Relaxed structures: TaMoS2Se2

In TaMoS2Se2, one Mo atom in 4 was replaced by In or W. All runs used one cell of 24 atoms, in which the atoms and the lattice relaxed.

In substituting for Mo in TaMoS2Se2 (P-6m2), 1 in 4, relaxed in PBE+D3(BJ) (VASP):
{"group": "P-6m2", "cell": {"a": 6.732, "c": 12.234}, "sites": [["In", "1b", 0, 0, 0.5], ["Mo", "3k", 0.0083, 0.5041, 0.5], ["S", "2i", "2/3", "1/3", 0.3798], ["S", "6n", 0.1783, 0.3566, 0.3728], ["Se", "2g", 0, 0, 0.139], ["Se", "6n", 0.5002, 0.0005, 0.1396], ["Ta", "1e", "2/3", "1/3", 0], ["Ta", "3j", 0.1673, 0.3346, 0]]}

W substituting for Mo in TaMoS2Se2 (P-6m2), 1 in 4, relaxed in PBE+D3(BJ) (VASP):
{"group": "P-6m2", "cell": {"a": 6.571, "c": 12.372}, "sites": [["Mo", "3k", 0.5006, 0.0013, 0.5], ["S", "2i", "2/3", "1/3", 0.3768], ["S", "6n", 0.1663, 0.3325, 0.3769], ["Se", "2g", 0, 0, 0.14], ["Se", "6n", 0.5, 0.0001, 0.1401], ["Ta", "1e", "2/3", "1/3", 0], ["Ta", "3j", 0.1667, 0.3334, 0], ["W", "1b", 0, 0, 0.5]]}
